Relaxed structures: ScCo2

One point defect at a time was put into ScCo2: Sc vacancy; Co vacancy; H interstitial. The perfect cell has 24 atoms. Its lattice was held, and the atoms relaxed.

ScCo2 (Fd-3m), spin-polarized, relaxed in PBE (Quantum ESPRESSO):
{"group": "Fd-3m", "origin": 2, "cell": {"a": 6.901}, "sites": [["Co", "16d", 0, 0, 0.5], ["Sc", "8a", 0.125, 0.125, 0.125]]}

A neutral Sc vacancy in ScCo2 (Fd-3m), 24-atom cell, spin-polarized, relaxed in PBE (Quantum ESPRESSO):
{"group": "P-43m", "cell": {"a": 6.901}, "sites": [["Co", "4e", 0.3763, 0.3763, 0.6237], ["Co", "12i", 0.1297, 0.1297, 0.6184], ["Sc", "3c", 0, 0.5, 0.5], ["Sc", "4e", 0.2197, 0.2197, 0.2197]]}

A neutral Co vacancy in ScCo2 (Fd-3m), 24-atom cell, spin-polarized, relaxed in PBE (Quantum ESPRESSO):
{"group": "R-3m", "cell": {"a": 9.759, "c": 11.953}, "sites": [["Co", "9e", 0, 0.5, 0], ["Co", "18g", 0, 0.2519, 0.5], ["Co", "18h", 0.0818, 0.1635, 0.1665], ["Sc", "6c", 0, 0, 0.3762], ["Sc", "18h", 0.0003, 0.5001, 0.3755]]}

A neutral H interstitial in ScCo2 (Fd-3m), 24-atom cell, spin-polarized, relaxed in PBE (Quantum ESPRESSO):
25
Lattice="6.9009 0 0 0 6.9009 0 0 0 6.9009" pbc="T T T"
Sc 3.446 3.445 0
Co 0.841 4.322 0.833
Co 4.307 0.86 0.86
Co 6.026 2.583 0.857
Co 2.582 6.035 0.851
Sc 1.704 1.69 1.69
Sc 5.166 5.191 1.706
Co 2.615 4.369 2.541
Co 6.026 0.857 2.583
Co 4.328 2.586 2.586
Co 0.844 6.046 2.572
H 1.827 3.108 3.108
Sc 3.446 0 3.445
Sc 6.816 3.451 3.451
Co 0.841 0.833 4.322
Co 4.308 4.309 4.309
Co 6.024 6.032 4.304
Co 2.615 2.541 4.369
Sc 5.166 1.706 5.191
Sc 1.719 5.157 5.157
Co 2.582 0.851 6.035
Co 0.844 2.572 6.046
Co 6.024 4.304 6.032
Co 4.3 6.03 6.03
Sc 6.895 6.88 6.88
